Relaxed structures from a DFT study of interstitial Cu in C (Fd-3m)

They can include metastable forms and reference structures, such as a clean host or a free molecule. Learned potentials proposed many of the starting structures, and made any amorphous part.

A periodic cell (C128Cu, charge +1), relaxed in r2SCAN with forces of up to 0.19 eV/Å left:
129
Lattice="7.1195 -7.1195 0 7.1195 0 7.1195 0 -7.1195 7.1195" pbc="T T T"
C 6.683 -5.786 1.349
C 4.895 -3.998 1.347
C 3.116 -2.227 1.333
C 1.336 -0.447 1.334
C 7.563 -8.453 2.226
C 5.784 -6.675 2.232
C 4.004 -4.895 2.231
C 2.226 -3.116 2.225
C 6.674 -7.564 3.116
C 4.895 -5.785 3.118
C 8.442 -5.786 3.108
C 3.117 -4.007 3.116
C 6.673 -4.006 3.117
C 1.336 -2.226 3.114
C 4.894 -2.237 3.108
C 3.062 -0.498 3.062
C 7.581 -10.217 4
C 9.325 -8.472 4.001
C 5.784 -8.448 4.005
C 4.005 -6.674 4.006
C 7.557 -6.675 4.005
C 2.231 -4.894 4.005
C 5.783 -4.896 4.006
C 4.003 -3.122 4.004
C 6.683 -9.331 4.894
C 4.895 -7.562 4.895
C 8.442 -7.573 4.894
C 3.118 -5.785 4.895
C 6.672 -5.785 4.896
C 10.105 -5.789 4.894
C 1.35 -3.996 4.894
C 4.895 -4.008 4.895
C 8.442 -3.998 4.896
C 3.107 -2.239 4.894
C 6.682 -2.237 4.896
C 4.89 -0.577 4.899
C 7.598 -12.002 5.796
C 5.795 -10.202 5.794
C 9.345 -10.235 5.785
C 7.562 -8.453 5.785
C 11.111 -8.489 5.797
C 4.003 -8.449 5.785
C 2.23 -6.675 5.785
C 5.782 -6.674 5.784
C 9.31 -6.686 5.796
C 4.005 -4.896 5.783
C 7.557 -4.895 5.785
C 5.784 -3.122 5.785
C 6.676 -11.124 6.676
C 4.895 -9.332 6.681
C 8.454 -9.345 6.674
C 3.117 -7.564 6.673
C 6.673 -7.564 6.674
C 10.234 -7.566 6.676
C 1.348 -5.786 6.683
C 4.895 -5.785 6.671
C 8.442 -5.785 6.683
C 3.117 -4.007 6.673
C 6.674 -4.006 6.673
C 10.189 -3.96 6.721
C 4.896 -2.239 6.683
C 8.456 -2.226 6.675
C 6.726 -0.495 6.726
C 12.02 -5.791 6.801
C 7.58 -13.798 7.582
C 5.794 -12.006 7.597
C 9.344 -12.014 7.563
C 4.001 -10.22 7.579
C 7.564 -10.233 7.567
C 11.123 -10.236 7.564
C 2.225 -8.454 7.563
C 5.783 -8.454 7.564
C 9.341 -8.456 7.567
C 12.906 -8.472 7.581
C 4.003 -6.676 7.558
C 7.561 -6.675 7.564
C 11.114 -6.687 7.597
C 5.784 -4.895 7.558
C 9.329 -4.893 7.58
C 7.563 -3.117 7.563
C 4.894 -7.572 8.442
C 3.107 -5.786 8.441
C 6.682 -5.783 8.442
C 4.896 -3.997 8.441
C 8.455 -11.126 8.455
C 6.674 -9.344 8.456
C 10.236 -9.345 8.455
C 8.454 -7.564 8.456
C 12.016 -7.573 8.468
C 10.228 -5.785 8.467
C 8.457 -4.005 8.454
C 6.678 -2.225 8.454
C 9.326 -13.798 9.327
C 7.562 -12.014 9.347
C 11.111 -12.003 9.311
C 5.783 -10.236 9.346
C 9.342 -10.233 9.344
C 12.907 -10.217 9.326
C 3.999 -8.472 9.327
C 7.563 -8.455 9.345
C 11.123 -8.454 9.346
C 5.792 -6.684 9.312
C 9.344 -6.675 9.346
C 7.581 -4.891 9.327
C 4.894 -5.781 10.1
C 10.234 -11.125 10.234
C 8.454 -9.344 10.236
C 12.016 -9.332 10.227
C 6.673 -7.563 10.237
C 10.236 -7.564 10.236
C 8.468 -5.783 10.227
C 6.728 -3.952 10.182
C 11 -13.908 11.017
C 13.016 -11.892 11.019
C 9.311 -12.005 11.115
C 7.562 -10.236 11.125
C 11.114 -10.203 11.114
C 5.791 -8.486 11.117
C 9.344 -8.453 11.125
C 7.595 -6.683 11.116
Cu 12.02 -12.916 11.992
C 12.021 -10.997 12.009
C 10.228 -9.332 12.015
C 8.467 -7.571 12.016
C 6.805 -5.778 12.016
C 9.329 -10.22 12.906
C 7.58 -8.471 12.908
C 13.006 -13.897 13.027
C 11.02 -11.916 13.01

A periodic cell (C128Cu, charge -1, net moment 2 μB), relaxed in r2SCAN with forces of up to 0.19 eV/Å left:
129
Lattice="7.1195 -7.1195 0 7.1195 0 7.1195 0 -7.1195 7.1195" pbc="T T T"
C 4.893 -4.022 1.332
C 3.116 -2.223 1.348
C 1.348 -0.45 1.347
C 6.706 -5.792 1.37
C 7.565 -8.463 2.233
C 5.789 -6.689 2.238
C 4.005 -4.905 2.221
C 2.222 -3.118 2.228
C 6.674 -7.573 3.124
C 4.897 -5.793 3.115
C 8.444 -5.783 3.102
C 3.119 -4.012 3.109
C 6.672 -4.012 3.109
C 1.334 -2.23 3.124
C 4.897 -2.238 3.109
C 3.122 -0.447 3.121
C 7.555 -10.245 4.006
C 5.774 -8.458 4.004
C 9.345 -8.457 4.009
C 4.002 -6.677 4
C 7.562 -6.678 4.003
C 2.234 -4.902 3.994
C 5.782 -4.901 4.001
C 4.004 -3.123 4.002
C 6.657 -9.349 4.896
C 4.889 -7.562 4.893
C 8.454 -7.564 4.897
C 3.117 -5.789 4.891
C 6.672 -5.789 4.892
C 10.154 -5.725 4.87
C 1.347 -4.007 4.887
C 4.895 -4.012 4.892
C 8.427 -3.991 4.888
C 3.115 -2.235 4.896
C 6.675 -2.236 4.893
C 4.906 -0.502 4.909
C 7.598 -12.028 5.763
C 5.723 -10.171 5.806
C 9.344 -10.241 5.778
C 7.556 -8.459 5.778
C 11.119 -8.475 5.786
C 3.986 -8.434 5.786
C 2.227 -6.68 5.781
C 5.781 -6.678 5.78
C 9.341 -6.662 5.779
C 4.004 -4.901 5.782
C 7.556 -4.894 5.779
C 5.782 -3.123 5.784
C 6.653 -11.144 6.66
C 8.449 -9.353 6.665
C 4.884 -9.308 6.706
C 3.112 -7.559 6.677
C 6.672 -7.568 6.67
C 10.241 -7.563 6.669
C 1.348 -5.794 6.675
C 4.895 -5.789 6.672
C 8.452 -5.781 6.67
C 3.115 -4.012 6.672
C 6.673 -4.01 6.672
C 10.129 -3.94 6.72
C 4.896 -2.242 6.681
C 8.431 -2.209 6.678
C 6.73 -0.518 6.705
C 12.175 -5.996 6.902
C 7.553 -10.249 7.548
C 7.566 -6.679 7.549
C 7.584 -13.81 7.579
C 5.815 -12.063 7.614
C 9.346 -12.022 7.564
C 3.988 -10.229 7.58
C 11.123 -10.246 7.564
C 2.221 -8.454 7.57
C 5.774 -8.451 7.57
C 9.341 -8.46 7.551
C 12.912 -8.489 7.587
C 4.004 -6.678 7.563
C 11.134 -6.716 7.601
C 5.785 -4.901 7.558
C 9.328 -4.887 7.572
C 7.559 -3.12 7.569
C 8.449 -11.131 8.445
C 6.671 -9.357 8.442
C 10.233 -9.349 8.446
C 4.9 -7.581 8.441
C 8.458 -7.571 8.441
C 6.683 -5.796 8.434
C 10.241 -5.791 8.444
C 8.463 -4.014 8.448
C 12.007 -7.602 8.484
C 3.121 -5.787 8.455
C 4.898 -4.013 8.453
C 6.673 -2.244 8.468
C 7.572 -12.025 9.35
C 11.132 -12.019 9.339
C 5.779 -10.248 9.335
C 9.337 -10.241 9.326
C 12.903 -10.245 9.348
C 4.005 -8.457 9.347
C 7.563 -8.473 9.326
C 11.125 -8.468 9.347
C 5.786 -6.715 9.299
C 9.357 -6.678 9.325
C 7.593 -4.893 9.31
C 9.348 -13.796 9.35
C 10.228 -11.116 10.217
C 8.45 -9.349 10.223
C 12.002 -9.337 10.222
C 6.685 -7.59 10.215
C 10.233 -7.568 10.226
C 4.94 -5.825 10.162
C 8.482 -5.798 10.207
C 6.711 -4.015 10.19
C 5.99 -5.054 10.882
C 11.133 -13.791 11.12
C 9.299 -12.008 11.086
C 7.551 -10.236 11.116
C 11.064 -10.14 11.082
C 5.787 -8.477 11.116
C 9.324 -8.439 11.118
C 7.625 -6.727 11.095
C 6.837 -5.834 11.927
C 10.182 -9.291 11.996
C 8.468 -7.581 12.004
C 11.734 -10.79 12.14
Cu 12.278 -12.42 12.405
C 10.763 -11.703 12.774
C 9.281 -10.185 12.918
C 7.576 -8.475 12.909
C 12.96 -13.969 13.001

A periodic cell (C128Cu, charge -3), relaxed in r2SCAN with forces of up to 0.19 eV/Å left:
129
Lattice="7.1195 -7.1195 0 7.1195 0 7.1195 0 -7.1195 7.1195" pbc="T T T"
C 3.112 -2.254 1.303
C 1.342 -0.436 1.342
C 6.699 -5.77 1.36
C 4.906 -3.987 1.351
C 7.56 -8.45 2.222
C 5.792 -6.666 2.233
C 4.005 -4.891 2.226
C 2.217 -3.117 2.222
C 3.059 -0.524 3
C 6.682 -7.555 3.119
C 4.9 -5.78 3.115
C 8.471 -5.784 3.126
C 3.113 -4.014 3.112
C 6.683 -4.006 3.113
C 4.914 -2.286 3.061
C 1.322 -2.227 3.117
C 7.565 -10.228 4.003
C 9.317 -8.46 3.991
C 5.788 -8.444 4.008
C 4.008 -6.668 4.004
C 7.571 -6.668 4.008
C 2.225 -4.888 4.006
C 5.787 -4.893 4.006
C 4 -3.136 3.984
C 4.734 -0.833 4.576
C 6.684 -9.329 4.902
C 4.898 -7.559 4.896
C 8.462 -7.555 4.896
C 3.119 -5.78 4.896
C 6.674 -5.777 4.898
C 1.352 -3.986 4.902
C 4.894 -4.004 4.889
C 8.429 -3.974 4.886
C 3.081 -2.257 4.89
C 6.687 -2.231 4.876
C 10.017 -5.578 5.082
C 11.103 -8.511 5.722
C 7.612 -11.973 5.785
C 5.792 -10.206 5.792
C 9.334 -10.238 5.777
C 4.006 -8.447 5.786
C 7.575 -8.438 5.782
C 2.231 -6.665 5.788
C 5.786 -6.667 5.786
C 9.305 -6.63 5.817
C 4.008 -4.892 5.784
C 7.552 -4.885 5.791
C 5.78 -3.108 5.774
C 6.695 -11.096 6.69
C 4.901 -9.334 6.675
C 8.467 -9.331 6.672
C 3.115 -7.558 6.673
C 6.68 -7.556 6.676
C 10.243 -7.543 6.655
C 1.355 -5.774 6.684
C 4.897 -5.782 6.676
C 8.423 -5.785 6.704
C 3.119 -3.999 6.675
C 6.666 -3.997 6.673
C 10.216 -3.935 6.722
C 4.892 -2.219 6.653
C 8.439 -2.203 6.668
C 6.705 -0.411 6.704
C 12.076 -5.709 6.802
C 7.591 -13.799 7.59
C 5.804 -11.963 7.629
C 9.359 -12.012 7.571
C 3.996 -10.216 7.575
C 7.582 -10.214 7.57
C 11.132 -10.225 7.563
C 2.219 -8.455 7.561
C 5.79 -8.45 7.553
C 9.356 -8.437 7.56
C 12.898 -8.437 7.551
C 4.007 -6.678 7.562
C 7.556 -6.662 7.576
C 11.136 -6.65 7.582
C 5.787 -4.892 7.567
C 9.33 -4.877 7.582
C 7.553 -3.104 7.567
C 4.899 -7.582 8.434
C 6.691 -5.787 8.45
C 6.662 -2.216 8.448
C 8.471 -11.116 8.463
C 6.685 -9.338 8.452
C 10.243 -9.338 8.452
C 8.462 -7.559 8.452
C 12.018 -7.554 8.457
C 3.124 -5.794 8.457
C 10.236 -5.776 8.466
C 4.891 -4.004 8.46
C 8.443 -3.999 8.467
C 9.332 -13.81 9.333
C 11.132 -12.032 9.349
C 5.787 -10.257 9.322
C 12.901 -10.23 9.345
C 3.982 -8.508 9.278
C 7.579 -8.445 9.342
C 11.129 -8.445 9.344
C 5.821 -6.677 9.311
C 7.583 -12.015 9.362
C 9.36 -10.234 9.352
C 9.344 -6.664 9.35
C 7.559 -4.889 9.351
C 8.461 -9.341 10.236
C 12.015 -9.335 10.236
C 6.698 -7.568 10.235
C 10.238 -7.556 10.237
C 4.92 -5.841 10.16
C 8.453 -5.78 10.242
C 6.676 -3.993 10.243
C 10.247 -11.133 10.253
C 4.165 -7.064 10.703
C 12.92 -11.996 11.14
C 7.56 -10.222 11.13
C 11.126 -10.218 11.129
C 5.818 -8.559 11.06
C 9.342 -8.444 11.127
C 7.566 -6.665 11.133
C 9.315 -11.981 11.158
C 12.015 -11.071 12.036
C 10.231 -9.328 12.02
C 8.453 -7.557 12.017
C 6.743 -5.736 12.062
Cu 11.649 -13.408 12.175
C 9.323 -10.204 12.914
C 7.549 -8.442 12.9
C 11.063 -11.882 12.987
C 13.138 -13.59 13.125

A periodic cell (C128Cu, charge -2, net moment 1 μB), relaxed in r2SCAN with forces of up to 0.19 eV/Å left:
129
Lattice="7.1195 -7.1195 0 7.1195 0 7.1195 0 -7.1195 7.1195" pbc="T T T"
C 4.895 -4.019 1.329
C 1.348 -0.452 1.348
C 6.705 -5.791 1.366
C 3.116 -2.222 1.352
C 7.564 -8.466 2.235
C 5.789 -6.688 2.237
C 4.006 -4.903 2.219
C 2.222 -3.121 2.229
C 6.673 -7.574 3.124
C 4.897 -5.792 3.114
C 8.446 -5.783 3.101
C 3.12 -4.013 3.111
C 6.674 -4.013 3.107
C 1.331 -2.235 3.127
C 4.899 -2.238 3.107
C 3.123 -0.449 3.124
C 7.548 -10.251 4.01
C 5.773 -8.46 4.004
C 9.344 -8.46 4.008
C 4.004 -6.678 4
C 7.562 -6.677 4.003
C 2.234 -4.904 3.996
C 5.784 -4.901 4
C 4.006 -3.123 4.001
C 6.654 -9.352 4.898
C 4.889 -7.562 4.894
C 8.455 -7.564 4.896
C 3.117 -5.791 4.891
C 6.673 -5.788 4.893
C 10.152 -5.723 4.867
C 1.342 -4.014 4.891
C 4.896 -4.013 4.892
C 8.426 -3.99 4.889
C 3.117 -2.235 4.895
C 6.677 -2.235 4.892
C 4.917 -0.497 4.897
C 7.588 -12.04 5.768
C 5.715 -10.166 5.806
C 9.344 -10.243 5.779
C 7.556 -8.46 5.777
C 11.128 -8.471 5.782
C 3.984 -8.431 5.787
C 2.226 -6.681 5.782
C 5.781 -6.679 5.78
C 9.343 -6.659 5.777
C 4.004 -4.902 5.782
C 7.556 -4.893 5.78
C 5.784 -3.124 5.782
C 6.652 -11.144 6.659
C 8.451 -9.352 6.665
C 4.884 -9.307 6.706
C 3.111 -7.556 6.677
C 6.672 -7.569 6.671
C 10.248 -7.558 6.665
C 1.348 -5.795 6.676
C 4.895 -5.79 6.673
C 8.454 -5.779 6.671
C 3.116 -4.014 6.672
C 6.672 -4.01 6.673
C 10.124 -3.932 6.731
C 4.899 -2.242 6.679
C 8.429 -2.206 6.678
C 6.726 -0.519 6.696
C 12.203 -6.004 6.893
C 7.553 -10.25 7.546
C 9.347 -8.458 7.548
C 7.567 -6.678 7.548
C 7.584 -13.814 7.577
C 5.815 -12.064 7.607
C 9.347 -12.025 7.564
C 3.986 -10.226 7.584
C 11.125 -10.246 7.564
C 2.221 -8.453 7.572
C 12.914 -8.488 7.584
C 5.773 -8.449 7.572
C 4.004 -6.68 7.565
C 11.151 -6.714 7.591
C 5.785 -4.903 7.559
C 9.328 -4.883 7.575
C 7.56 -3.12 7.57
C 8.45 -11.131 8.445
C 6.671 -9.358 8.441
C 10.235 -9.35 8.447
C 4.903 -7.583 8.441
C 8.461 -7.572 8.438
C 6.683 -5.797 8.435
C 10.247 -5.79 8.438
C 12.009 -7.599 8.479
C 3.124 -5.788 8.457
C 4.899 -4.015 8.456
C 8.462 -4.016 8.451
C 6.671 -2.249 8.471
C 7.573 -12.027 9.35
C 11.134 -12.023 9.344
C 5.779 -10.25 9.332
C 9.337 -10.242 9.326
C 4.004 -8.457 9.346
C 7.565 -8.475 9.324
C 11.127 -8.468 9.346
C 5.786 -6.717 9.3
C 9.362 -6.677 9.322
C 7.591 -4.893 9.317
C 9.35 -13.798 9.35
C 12.903 -10.252 9.356
C 10.231 -11.116 10.214
C 8.45 -9.349 10.223
C 11.999 -9.338 10.22
C 6.689 -7.594 10.214
C 10.235 -7.567 10.225
C 4.946 -5.829 10.172
C 8.484 -5.801 10.21
C 6.707 -4.036 10.203
C 6.008 -5.099 10.888
C 11.137 -13.792 11.12
C 9.302 -12.008 11.086
C 7.55 -10.236 11.117
C 11.059 -10.134 11.075
C 5.788 -8.482 11.113
C 9.322 -8.437 11.118
C 7.632 -6.728 11.1
C 6.817 -5.864 11.945
C 10.18 -9.287 11.992
C 8.471 -7.584 12.003
C 11.698 -10.75 12.162
Cu 12.22 -12.375 12.407
C 10.735 -11.659 12.765
C 9.277 -10.182 12.921
C 7.578 -8.476 12.91
C 12.985 -13.94 12.968

A periodic cell (C128Cu, net moment 1 μB), relaxed in r2SCAN with forces of up to 0.27 eV/Å left:
129
Lattice="7.1195 -7.1195 0 7.1195 0 7.1195 0 -7.1195 7.1195" pbc="T T T"
C 4.891 -4.02 1.334
C 1.348 -0.451 1.348
C 6.703 -5.795 1.365
C 3.115 -2.219 1.354
C 7.565 -8.462 2.233
C 5.787 -6.689 2.236
C 4.004 -4.904 2.223
C 2.223 -3.118 2.232
C 6.674 -7.572 3.121
C 4.896 -5.792 3.115
C 8.441 -5.781 3.102
C 3.119 -4.012 3.113
C 6.67 -4.011 3.109
C 1.336 -2.227 3.124
C 4.897 -2.236 3.111
C 3.119 -0.442 3.126
C 7.559 -10.241 4.006
C 5.774 -8.457 4
C 9.345 -8.454 4.011
C 4.003 -6.678 4
C 7.56 -6.677 4.004
C 2.232 -4.902 3.996
C 5.781 -4.9 4.002
C 4.005 -3.122 4.002
C 6.655 -9.346 4.893
C 4.889 -7.563 4.892
C 8.452 -7.563 4.896
C 3.118 -5.79 4.89
C 6.671 -5.788 4.893
C 10.139 -5.718 4.869
C 1.347 -4.006 4.889
C 4.895 -4.012 4.893
C 8.427 -3.991 4.886
C 3.115 -2.234 4.895
C 6.675 -2.236 4.893
C 4.907 -0.501 4.909
C 7.597 -12.029 5.765
C 5.718 -10.164 5.806
C 9.345 -10.241 5.779
C 7.556 -8.459 5.778
C 11.119 -8.476 5.786
C 3.986 -8.435 5.786
C 2.228 -6.68 5.781
C 5.78 -6.677 5.781
C 9.336 -6.66 5.782
C 4.003 -4.901 5.781
C 7.555 -4.894 5.781
C 5.782 -3.124 5.783
C 6.65 -11.144 6.656
C 8.447 -9.353 6.663
C 4.88 -9.306 6.705
C 3.11 -7.558 6.677
C 6.672 -7.568 6.669
C 10.238 -7.566 6.668
C 1.347 -5.795 6.676
C 4.894 -5.788 6.672
C 8.449 -5.782 6.675
C 3.116 -4.012 6.672
C 6.672 -4.011 6.673
C 10.143 -3.944 6.743
C 4.897 -2.241 6.679
C 8.439 -2.218 6.679
C 6.735 -0.52 6.705
C 12.161 -5.993 6.885
C 7.55 -10.248 7.545
C 7.585 -13.812 7.58
C 5.809 -12.061 7.61
C 9.345 -12.022 7.562
C 3.989 -10.223 7.585
C 11.124 -10.245 7.561
C 2.224 -8.455 7.572
C 9.339 -8.461 7.55
C 12.915 -8.49 7.586
C 5.774 -8.449 7.569
C 4.004 -6.677 7.563
C 7.564 -6.679 7.552
C 11.127 -6.719 7.598
C 5.785 -4.902 7.559
C 9.327 -4.891 7.58
C 7.561 -3.123 7.568
C 8.447 -11.132 8.441
C 6.668 -9.357 8.441
C 10.233 -9.349 8.443
C 4.899 -7.577 8.443
C 8.457 -7.572 8.44
C 6.684 -5.795 8.436
C 10.24 -5.793 8.449
C 12.011 -7.601 8.48
C 3.12 -5.786 8.455
C 4.899 -4.011 8.451
C 8.461 -4.013 8.452
C 6.676 -2.245 8.467
C 7.567 -12.023 9.346
C 11.133 -12.017 9.337
C 5.778 -10.246 9.336
C 9.333 -10.239 9.322
C 12.905 -10.245 9.345
C 7.563 -8.473 9.326
C 11.125 -8.466 9.343
C 5.789 -6.713 9.301
C 9.356 -6.681 9.327
C 7.595 -4.895 9.313
C 9.349 -13.793 9.351
C 4.006 -8.453 9.352
C 10.222 -11.115 10.212
C 8.449 -9.35 10.222
C 12.005 -9.336 10.216
C 6.686 -7.591 10.215
C 10.236 -7.568 10.225
C 4.942 -5.82 10.165
C 8.483 -5.801 10.21
C 6.717 -4.009 10.193
C 6.003 -5.049 10.893
C 11.133 -13.785 11.125
C 9.293 -12.001 11.084
C 7.55 -10.235 11.116
C 11.062 -10.149 11.063
C 5.788 -8.476 11.116
C 9.328 -8.443 11.115
C 7.629 -6.733 11.096
C 6.839 -5.844 11.937
C 10.184 -9.293 11.996
C 8.472 -7.586 12.005
C 11.74 -10.813 12.111
Cu 12.251 -12.413 12.397
C 10.796 -11.719 12.813
C 9.287 -10.189 12.914
C 7.581 -8.48 12.909
C 12.97 -13.968 12.992

A periodic cell (C128Cu, net moment 1 μB), relaxed in r2SCAN with forces of up to 0.19 eV/Å left:
129
Lattice="7.1195 -7.1195 0 7.1195 0 7.1195 0 -7.1195 7.1195" pbc="T T T"
C 6.701 -5.776 1.321
C 4.932 -3.973 1.305
C 3.121 -2.194 1.313
C 1.349 -0.432 1.327
C 4.061 -4.845 2.114
C 7.569 -8.431 2.216
C 5.825 -6.676 2.209
C 2.213 -3.034 2.169
C 6.696 -7.561 3.111
C 5.018 -5.795 3.108
C 8.471 -5.775 3.111
C 6.697 -3.993 3.111
C 3.053 -3.83 3.071
C 1.325 -2.181 3.102
C 4.907 -2.209 3.112
C 3.127 -0.43 3.11
Cu 3.127 -5.642 3.449
C 1.896 -4.566 3.832
C 7.529 -10.175 4.014
C 5.822 -8.47 4.014
C 9.35 -8.433 3.998
C 7.582 -6.665 4.001
C 5.82 -4.887 4.004
C 3.998 -3.081 3.999
C 4.149 -6.838 4.142
C 6.68 -9.323 4.894
C 4.994 -7.641 4.947
C 8.469 -7.552 4.892
C 6.702 -5.781 4.9
C 10.248 -5.773 4.888
C 4.894 -4.011 4.884
C 8.468 -3.995 4.889
C 1.273 -3.923 4.915
C 3.121 -2.203 4.894
C 6.687 -2.215 4.885
C 4.908 -0.433 4.887
C 3.316 -5.978 5.155
C 7.572 -11.998 5.784
C 5.799 -10.227 5.786
C 9.352 -10.221 5.784
C 4.033 -8.478 5.811
C 7.582 -8.445 5.786
C 11.133 -8.443 5.776
C 2.259 -6.703 5.833
C 5.83 -6.68 5.811
C 9.357 -6.664 5.778
C 4.053 -4.918 5.833
C 7.577 -4.886 5.779
C 5.788 -3.108 5.768
C 6.692 -11.119 6.671
C 4.914 -9.348 6.684
C 8.475 -9.335 6.675
C 3.127 -7.589 6.71
C 6.708 -7.558 6.686
C 10.25 -7.558 6.662
C 1.357 -5.776 6.669
C 4.943 -5.774 6.709
C 8.464 -5.774 6.663
C 12.034 -5.773 6.66
C 3.13 -4.006 6.668
C 6.682 -3.994 6.662
C 10.248 -3.99 6.663
C 4.904 -2.218 6.663
C 8.466 -2.21 6.663
C 6.691 -0.432 6.664
C 11.143 -6.67 7.535
C 9.346 -4.875 7.535
C 7.566 -3.097 7.543
C 7.583 -13.78 7.553
C 5.808 -12.001 7.55
C 9.359 -12.007 7.56
C 4.018 -10.218 7.555
C 7.58 -10.226 7.563
C 11.132 -10.23 7.553
C 2.24 -8.45 7.565
C 5.804 -8.448 7.571
C 9.358 -8.449 7.556
C 12.914 -8.443 7.551
C 4.025 -6.674 7.579
C 7.577 -6.664 7.562
C 5.803 -4.887 7.566
C 8.473 -11.116 8.45
C 10.251 -9.344 8.444
C 8.461 -7.566 8.439
C 12.029 -7.555 8.447
C 6.669 -5.767 8.433
C 10.252 -5.773 8.373
C 4.905 -3.995 8.446
C 8.451 -3.978 8.426
C 6.681 -2.209 8.443
C 6.694 -9.335 8.457
C 4.911 -7.557 8.461
C 3.132 -5.777 8.454
C 9.356 -13.782 9.339
C 7.583 -12.005 9.338
C 11.135 -12.004 9.34
C 5.803 -10.219 9.342
C 9.358 -10.228 9.339
C 12.903 -10.219 9.335
C 11.146 -8.468 9.334
C 4.015 -8.441 9.34
C 7.576 -8.445 9.344
C 5.795 -6.663 9.34
C 9.328 -6.686 9.281
C 7.511 -4.865 9.291
C 10.249 -11.116 10.23
C 8.468 -9.34 10.232
C 12.034 -9.343 10.233
C 6.686 -7.551 10.233
C 10.271 -7.649 10.248
C 4.906 -5.773 10.23
C 8.328 -5.706 10.194
C 6.658 -3.973 10.222
C 11.135 -13.782 11.118
C 9.357 -12.004 11.119
C 12.907 -11.998 11.117
C 7.578 -10.225 11.116
C 11.137 -10.229 11.122
C 9.357 -8.466 11.128
C 5.796 -8.442 11.117
C 7.561 -6.647 11.119
C 12.028 -11.114 12.012
C 10.254 -9.348 12.021
C 8.481 -7.543 12.007
C 6.68 -5.766 12.012
C 12.917 -13.781 12.895
C 11.136 -12.003 12.896
C 9.356 -10.226 12.898
C 7.578 -8.438 12.889

A periodic cell (C128Cu, charge -2, net moment 1 μB), relaxed in r2SCAN with forces of up to 0.19 eV/Å left:
129
Lattice="7.1195 -7.1195 0 7.1195 0 7.1195 0 -7.1195 7.1195" pbc="T T T"
C 7.371 -6.842 0.651
C 3.102 -2.199 1.33
C 6.601 -5.825 1.442
C 4.844 -3.986 1.392
C 1.302 -0.447 1.36
C 7.566 -8.462 2.246
C 3.992 -4.887 2.239
C 2.227 -3.096 2.216
C 5.737 -6.687 2.289
C 6.663 -7.575 3.143
C 4.881 -5.79 3.136
C 8.45 -5.783 3.12
C 3.149 -3.988 3.084
C 6.672 -4.002 3.125
C 1.336 -2.202 3.107
C 4.9 -2.2 3.133
C 3.118 -0.422 3.116
C 2.302 -4.86 3.931
C 7.586 -10.188 3.978
C 5.785 -8.471 4.028
C 9.348 -8.437 4.002
C 4.025 -6.681 3.994
C 7.559 -6.677 4.016
C 5.782 -4.893 4.011
C 4.014 -3.097 4.005
C 3.178 -5.794 4.847
C 1.453 -3.857 4.777
C 6.68 -9.353 4.912
C 4.899 -7.571 4.901
C 8.452 -7.562 4.901
C 6.674 -5.783 4.901
C 10.234 -5.783 4.905
C 4.908 -3.994 4.895
C 8.452 -4.003 4.901
C 3.127 -2.2 4.898
C 6.673 -2.215 4.906
C 4.874 -0.446 4.933
C 0.86 -4.928 5.368
C 2.31 -6.691 5.733
C 5.768 -10.232 5.827
C 9.372 -10.185 5.765
C 4 -8.454 5.795
C 7.561 -8.458 5.792
C 11.107 -8.463 5.788
C 5.786 -6.675 5.789
C 9.336 -6.677 5.792
C 4.026 -4.886 5.769
C 7.563 -4.893 5.79
C 5.783 -3.112 5.793
C 12.703 -6.832 5.97
Cu 6.942 -12.793 6.426
C 1.631 -5.628 6.397
C 8.442 -9.355 6.675
C 4.875 -9.326 6.676
C 3.124 -7.566 6.661
C 6.674 -7.563 6.68
C 10.211 -7.576 6.691
C 4.9 -5.78 6.671
C 8.453 -5.783 6.68
C 11.913 -5.822 6.75
C 3.144 -3.974 6.665
C 6.675 -4.003 6.679
C 10.227 -4 6.683
C 4.875 -2.247 6.692
C 8.448 -2.213 6.678
C 6.52 -11.003 6.834
C 6.577 -0.547 6.776
C 9.381 -11.991 7.499
C 3.985 -10.218 7.58
C 7.522 -10.232 7.585
C 11.122 -10.235 7.563
C 9.323 -8.47 7.567
C 12.856 -8.532 7.613
C 2.207 -8.43 7.562
C 5.78 -8.447 7.572
C 4.004 -6.671 7.558
C 7.562 -6.676 7.566
C 11.062 -6.686 7.613
C 5.785 -4.895 7.566
C 9.341 -4.892 7.57
C 7.559 -3.111 7.567
C 5.679 -11.978 7.671
C 8.435 -11.147 8.429
C 3.111 -5.777 8.434
C 8.457 -3.995 8.446
C 10.221 -9.361 8.46
C 6.677 -9.326 8.478
C 4.897 -7.552 8.456
C 8.452 -7.573 8.454
C 11.979 -7.59 8.491
C 6.68 -5.781 8.453
C 10.217 -5.79 8.474
C 4.895 -4.006 8.457
C 6.663 -2.245 8.477
C 9.334 -13.783 9.337
C 11.125 -12.019 9.346
C 9.329 -10.258 9.34
C 12.908 -10.237 9.348
C 4.002 -8.436 9.348
C 5.791 -6.672 9.349
C 9.354 -6.682 9.326
C 7.581 -4.888 9.325
C 7.544 -12.028 9.353
C 5.772 -10.216 9.37
C 7.556 -8.453 9.354
C 11.105 -8.476 9.366
C 10.236 -11.134 10.239
C 8.452 -9.354 10.236
C 6.69 -7.566 10.232
C 10.233 -7.575 10.239
C 4.919 -5.777 10.244
C 8.507 -5.792 10.177
C 6.69 -3.975 10.207
C 12.013 -9.36 10.251
C 7.621 -6.693 11.046
C 11.133 -13.783 11.137
C 9.341 -12.018 11.131
C 12.97 -11.992 11.093
C 11.134 -10.258 11.143
C 7.558 -10.232 11.133
C 9.341 -8.469 11.131
C 5.788 -8.432 11.144
C 6.955 -5.633 11.736
C 12.045 -11.151 12.039
C 10.238 -9.354 12.02
C 8.463 -7.571 12.012
C 11.117 -12.026 12.929
C 9.338 -10.232 12.912
C 7.541 -8.441 12.928
